Relaxed structures: Pt2Ni2Cu2Al9

One point defect at a time was put into Pt2Ni2Cu2Al9: Al vacancy (next to 6 Al, 4 Cu and 1 Pt); Ni vacancy. The perfect cell has 45 atoms. Its lattice was held, and the atoms relaxed.

Pt2Ni2Cu2Al9 (P-3m1), relaxed in r2SCAN+rVV10:
{"group": "P-3m1", "cell": {"a": 4.129, "c": 14.945}, "sites": [["Al", "1a", 0, 0, 0], ["Al", "2c", 0, 0, 0.3259], ["Al", "2d", "1/3", "2/3", 0.2073], ["Al", "2d", "1/3", "2/3", 0.5472], ["Al", "2d", "1/3", "2/3", 0.8893], ["Cu", "2d", "1/3", "2/3", 0.3849], ["Ni", "2d", "1/3", "2/3", 0.048], ["Pt", "2d", "1/3", "2/3", 0.7183]]}

A neutral Al vacancy (next to 6 Al, 4 Cu and 1 Pt) in Pt2Ni2Cu2Al9 (P-3m1), 45-atom cell, relaxed in r2SCAN:
{"group": "P31m", "cell": {"a": 7.168, "c": 14.97}, "sites": [["Al", "1a", 0, 0, 0.1123], ["Al", "1a", 0, 0, 0.7931], ["Al", "2b", "1/3", "2/3", 0.1113], ["Al", "2b", "1/3", "2/3", 0.4531], ["Al", "2b", "1/3", "2/3", 0.7923], ["Al", "3c", 0, 0.3264, 0.3302], ["Al", "3c", 0, 0.3331, 0.0002], ["Al", "3c", 0, 0.3333, 0.6703], ["Al", "3c", 0, 0.6661, 0.8893], ["Al", "3c", 0, 0.6675, 0.2086], ["Al", "3c", 0, 0.6911, 0.544], ["Cu", "1a", 0, 0, 0.6207], ["Cu", "2b", "1/3", "2/3", 0.6149], ["Cu", "3c", 0, 0.6613, 0.3826], ["Ni", "1a", 0, 0, 0.9527], ["Ni", "2b", "1/3", "2/3", 0.9524], ["Ni", "3c", 0, 0.6662, 0.0479], ["Pt", "1a", 0, 0, 0.2814], ["Pt", "2b", "1/3", "2/3", 0.2813], ["Pt", "3c", 0, 0.664, 0.7188]]}

A neutral Al vacancy (next to 6 Al, 4 Cu and 1 Pt) in Pt2Ni2Cu2Al9 (P-3m1), 45-atom cell, relaxed in PBEsol:
{"group": "P31m", "cell": {"a": 7.157, "c": 14.958}, "sites": [["Al", "1a", 0, 0, 0.1125], ["Al", "1a", 0, 0, 0.7932], ["Al", "2b", "1/3", "2/3", 0.1115], ["Al", "2b", "1/3", "2/3", 0.4537], ["Al", "2b", "1/3", "2/3", 0.7923], ["Al", "3c", 0, 0.3263, 0.3316], ["Al", "3c", 0, 0.3331, 0.0002], ["Al", "3c", 0, 0.334, 0.67], ["Al", "3c", 0, 0.666, 0.889], ["Al", "3c", 0, 0.6674, 0.2085], ["Al", "3c", 0, 0.6943, 0.543], ["Cu", "1a", 0, 0, 0.6214], ["Cu", "2b", "1/3", "2/3", 0.6154], ["Cu", "3c", 0, 0.6613, 0.382], ["Ni", "1a", 0, 0, 0.953], ["Ni", "2b", "1/3", "2/3", 0.9526], ["Ni", "3c", 0, 0.6662, 0.0477], ["Pt", "1a", 0, 0, 0.2817], ["Pt", "2b", "1/3", "2/3", 0.2819], ["Pt", "3c", 0, 0.6646, 0.7182]]}

A neutral Al vacancy (next to 6 Al, 4 Cu and 1 Pt) in Pt2Ni2Cu2Al9 (P-3m1), 45-atom cell, relaxed in r2SCAN+rVV10:
{"group": "P31m", "cell": {"a": 7.152, "c": 14.945}, "sites": [["Al", "1a", 0, 0, 0.1124], ["Al", "1a", 0, 0, 0.7931], ["Al", "2b", "1/3", "2/3", 0.1113], ["Al", "2b", "1/3", "2/3", 0.4532], ["Al", "2b", "1/3", "2/3", 0.7923], ["Al", "3c", 0, 0.3265, 0.3308], ["Al", "3c", 0, 0.3331, 0.0003], ["Al", "3c", 0, 0.3335, 0.6699], ["Al", "3c", 0, 0.6661, 0.8892], ["Al", "3c", 0, 0.6675, 0.2086], ["Al", "3c", 0, 0.6921, 0.5437], ["Cu", "1a", 0, 0, 0.6209], ["Cu", "2b", "1/3", "2/3", 0.615], ["Cu", "3c", 0, 0.6614, 0.3825], ["Ni", "1a", 0, 0, 0.9528], ["Ni", "2b", "1/3", "2/3", 0.9524], ["Ni", "3c", 0, 0.6663, 0.0479], ["Pt", "1a", 0, 0, 0.2817], ["Pt", "2b", "1/3", "2/3", 0.2814], ["Pt", "3c", 0, 0.6641, 0.7187]]}

A neutral Ni vacancy in Pt2Ni2Cu2Al9 (P-3m1), 45-atom cell, relaxed in r2SCAN:
{"group": "P31m", "cell": {"a": 7.168, "c": 14.97}, "sites": [["Al", "1a", 0, 0, 0.2042], ["Al", "1a", 0, 0, 0.5481], ["Al", "1a", 0, 0, 0.899], ["Al", "2b", "1/3", "2/3", 0.2081], ["Al", "2b", "1/3", "2/3", 0.5474], ["Al", "2b", "1/3", "2/3", 0.8888], ["Al", "3c", 0, 0.3307, 0.7936], ["Al", "3c", 0, 0.3329, 0.4524], ["Al", "3c", 0, 0.3445, 0.1101], ["Al", "3c", 0, 0.6667, 0.3258], ["Al", "3c", 0, 0.667, 0.6754], ["Al", "3c", 0, 0.6725, 0.9962], ["Cu", "1a", 0, 0, 0.3846], ["Cu", "2b", "1/3", "2/3", 0.3851], ["Cu", "3c", 0, 0.3334, 0.615], ["Ni", "2b", "1/3", "2/3", 0.0483], ["Ni", "3c", 0, 0.3369, 0.9522], ["Pt", "1a", 0, 0, 0.7199], ["Pt", "2b", "1/3", "2/3", 0.7181], ["Pt", "3c", 0, 0.3334, 0.281]]}

A neutral Ni vacancy in Pt2Ni2Cu2Al9 (P-3m1), 45-atom cell, relaxed in PBEsol:
{"group": "P31m", "cell": {"a": 7.157, "c": 14.958}, "sites": [["Al", "1a", 0, 0, 0.2027], ["Al", "1a", 0, 0, 0.5478], ["Al", "1a", 0, 0, 0.899], ["Al", "2b", "1/3", "2/3", 0.2078], ["Al", "2b", "1/3", "2/3", 0.5471], ["Al", "2b", "1/3", "2/3", 0.8887], ["Al", "3c", 0, 0.3307, 0.7938], ["Al", "3c", 0, 0.3328, 0.4527], ["Al", "3c", 0, 0.3439, 0.1103], ["Al", "3c", 0, 0.6667, 0.3259], ["Al", "3c", 0, 0.667, 0.6748], ["Al", "3c", 0, 0.6736, 0.9971], ["Cu", "1a", 0, 0, 0.3838], ["Cu", "2b", "1/3", "2/3", 0.3844], ["Cu", "3c", 0, 0.3333, 0.6155], ["Ni", "2b", "1/3", "2/3", 0.048], ["Ni", "3c", 0, 0.3376, 0.9524], ["Pt", "1a", 0, 0, 0.7196], ["Pt", "2b", "1/3", "2/3", 0.7177], ["Pt", "3c", 0, 0.3332, 0.2814]]}

A neutral Ni vacancy in Pt2Ni2Cu2Al9 (P-3m1), 45-atom cell, relaxed in r2SCAN+rVV10:
{"group": "P31m", "cell": {"a": 7.152, "c": 14.945}, "sites": [["Al", "1a", 0, 0, 0.204], ["Al", "1a", 0, 0, 0.548], ["Al", "1a", 0, 0, 0.8988], ["Al", "2b", "1/3", "2/3", 0.208], ["Al", "2b", "1/3", "2/3", 0.5473], ["Al", "2b", "1/3", "2/3", 0.8888], ["Al", "3c", 0, 0.3308, 0.7936], ["Al", "3c", 0, 0.3329, 0.4525], ["Al", "3c", 0, 0.3442, 0.1102], ["Al", "3c", 0, 0.6667, 0.3262], ["Al", "3c", 0, 0.667, 0.6749], ["Al", "3c", 0, 0.6728, 0.9964], ["Cu", "1a", 0, 0, 0.3844], ["Cu", "2b", "1/3", "2/3", 0.3849], ["Cu", "3c", 0, 0.3334, 0.6152], ["Ni", "2b", "1/3", "2/3", 0.0483], ["Ni", "3c", 0, 0.3371, 0.9522], ["Pt", "1a", 0, 0, 0.7199], ["Pt", "2b", "1/3", "2/3", 0.718], ["Pt", "3c", 0, 0.3333, 0.281]]}
